Relaxed structures: Ti2SiGe

Shear strain was applied to Ti2SiGe between [001] and [010]. The strain is the decrease of the right angle between them, in hundredths of a radian. Indices refer to the conventional cell of the ordered crystal (C2/m). Only the atoms relaxed in the strained cells.

Ti2SiGe (C2/m), relaxed in AM05 (VASP):
{"group": "C2/m", "cell": {"a": 5.644, "b": 7.547, "c": 2.824, "beta": 99.96}, "sites": [["Ge", "2a", 0, 0, 0], ["Si", "2b", 0, 0.5, 0], ["Ti", "4f", 0.25, 0.25, 0.5]]}

Ti2SiGe (C2/m), relaxed in revTPSS (VASP):
{"group": "C2/m", "cell": {"a": 5.647, "b": 7.557, "c": 2.824, "beta": 99.72}, "sites": [["Ge", "2a", 0, 0, 0], ["Si", "2b", 0, 0.5, 0], ["Ti", "4f", 0.25, 0.25, 0.5]]}

Ti2SiGe (C2/m), relaxed in LDA (CP2K):
{"group": "C2/m", "cell": {"a": 5.618, "b": 7.473, "c": 2.811, "beta": 100.85}, "sites": [["Ge", "2a", 0, 0, 0], ["Si", "2b", 0, 0.5, 0], ["Ti", "4f", 0.25, 0.25, 0.5]]}

Ti2SiGe (C2/m), +1.8% shear strain between [001] and [010], relaxed in r2SCAN (our DFT code):
{"group": "P-1", "cell": {"a": 2.87, "b": 4.729, "c": 4.744, "alpha": 105.33, "beta": 97.49, "gamma": 95.86}, "sites": [["Ge", "1a", 0, 0, 0], ["Si", "1g", 0, 0.5, 0.5], ["Ti", "1e", 0.5, 0.5, 0], ["Ti", "1f", 0.5, 0, 0.5]]}

Ti2SiGe (C2/m), +1.8% shear strain between [001] and [010], relaxed in PBEsol (our DFT code):
{"group": "P-1", "cell": {"a": 2.834, "b": 4.703, "c": 4.718, "alpha": 106.09, "beta": 97.03, "gamma": 95.39}, "sites": [["Ge", "1a", 0, 0, 0], ["Si", "1g", 0, 0.5, 0.5], ["Ti", "1e", 0.5, 0.5, 0], ["Ti", "1f", 0.5, 0, 0.5]]}

Ti2SiGe (C2/m), +1.8% shear strain between [001] and [010], relaxed in AM05 (VASP):
{"group": "P-1", "cell": {"a": 2.824, "b": 4.705, "c": 4.719, "alpha": 106.42, "beta": 96.77, "gamma": 95.13}, "sites": [["Ge", "1a", 0, 0, 0], ["Si", "1g", 0, 0.5, 0.5], ["Ti", "1e", 0.5, 0.5, 0], ["Ti", "1f", 0.5, 0, 0.5]]}

Ti2SiGe (C2/m), +1.8% shear strain between [001] and [010], relaxed in LDA (CP2K):
{"group": "P-1", "cell": {"a": 2.811, "b": 4.668, "c": 4.682, "alpha": 106.14, "beta": 97.31, "gamma": 95.67}, "sites": [["Ge", "1a", 0, 0, 0], ["Si", "1g", 0, 0.5, 0.5], ["Ti", "1e", 0.5, 0.5, 0], ["Ti", "1f", 0.5, 0, 0.5]]}

Ti2SiGe (C2/m), +3.6% shear strain between [001] and [010], relaxed in r2SCAN (our DFT code):
{"group": "P-1", "cell": {"a": 2.871, "b": 4.722, "c": 4.752, "alpha": 105.33, "beta": 98.3, "gamma": 95.04}, "sites": [["Ge", "1a", 0, 0, 0], ["Si", "1g", 0, 0.5, 0.5], ["Ti", "1e", 0.5, 0.5, 0], ["Ti", "1f", 0.5, 0, 0.5]]}

Ti2SiGe (C2/m), +3.6% shear strain between [001] and [010], relaxed in PBEsol (our DFT code):
{"group": "P-1", "cell": {"a": 2.835, "b": 4.696, "c": 4.726, "alpha": 106.1, "beta": 97.84, "gamma": 94.57}, "sites": [["Ge", "1a", 0, 0, 0], ["Si", "1g", 0, 0.5, 0.5], ["Ti", "1e", 0.5, 0.5, 0], ["Ti", "1f", 0.5, 0, 0.5]]}

Ti2SiGe (C2/m), +3.6% shear strain between [001] and [010], relaxed in AM05 (VASP):
{"group": "P-1", "cell": {"a": 2.824, "b": 4.698, "c": 4.727, "alpha": 106.43, "beta": 97.59, "gamma": 94.3}, "sites": [["Ge", "1a", 0, 0, 0], ["Si", "1g", 0, 0.5, 0.5], ["Ti", "1e", 0.5, 0.5, 0], ["Ti", "1f", 0.5, 0, 0.5]]}

Ti2SiGe (C2/m), +3.6% shear strain between [001] and [010], relaxed in LDA (CP2K):
{"group": "P-1", "cell": {"a": 2.811, "b": 4.66, "c": 4.69, "alpha": 106.14, "beta": 98.13, "gamma": 94.85}, "sites": [["Ge", "1a", 0, 0, 0], ["Si", "1g", 0, 0.5, 0.5], ["Ti", "1e", 0.5, 0.5, 0], ["Ti", "1f", 0.5, 0, 0.5]]}

Ti2SiGe (C2/m), +5.4% shear strain between [001] and [010], relaxed in r2SCAN (our DFT code):
{"group": "P-1", "cell": {"a": 2.871, "b": 4.715, "c": 4.761, "alpha": 105.34, "beta": 99.11, "gamma": 94.23}, "sites": [["Ge", "1a", 0, 0, 0], ["Si", "1g", 0, 0.5, 0.5], ["Ti", "1e", 0.5, 0.5, 0], ["Ti", "1f", 0.5, 0, 0.5]]}

Ti2SiGe (C2/m), +5.4% shear strain between [001] and [010], relaxed in PBEsol (our DFT code):
{"group": "P-1", "cell": {"a": 2.835, "b": 4.69, "c": 4.733, "alpha": 106.11, "beta": 98.66, "gamma": 93.74}, "sites": [["Ge", "1a", 0, 0, 0], ["Si", "1g", 0, 0.5, 0.5], ["Ti", "1e", 0.5, 0.5, 0], ["Ti", "1f", 0.5, 0, 0.5]]}

Ti2SiGe (C2/m), +5.4% shear strain between [001] and [010], relaxed in AM05 (VASP):
{"group": "P-1", "cell": {"a": 2.825, "b": 4.691, "c": 4.734, "alpha": 106.44, "beta": 98.41, "gamma": 93.48}, "sites": [["Ge", "1a", 0, 0, 0], ["Si", "1g", 0, 0.5, 0.5], ["Ti", "1e", 0.5, 0.5, 0], ["Ti", "1f", 0.5, 0, 0.5]]}

Ti2SiGe (C2/m), +5.4% shear strain between [001] and [010], relaxed in revTPSS (VASP):
{"group": "P-1", "cell": {"a": 2.825, "b": 4.696, "c": 4.739, "alpha": 106.48, "beta": 98.26, "gamma": 93.33}, "sites": [["Ge", "1a", 0, 0, 0], ["Si", "1g", 0, 0.5, 0.5], ["Ti", "1e", 0.5, 0.5, 0], ["Ti", "1f", 0.5, 0, 0.5]]}

Ti2SiGe (C2/m), +5.4% shear strain between [001] and [010], relaxed in LDA (CP2K):
{"group": "P-1", "cell": {"a": 2.812, "b": 4.654, "c": 4.698, "alpha": 106.15, "beta": 98.94, "gamma": 94.03}, "sites": [["Ge", "1a", 0, 0, 0], ["Si", "1g", 0, 0.5, 0.5], ["Ti", "1e", 0.5, 0.5, 0], ["Ti", "1f", 0.5, 0, 0.5]]}
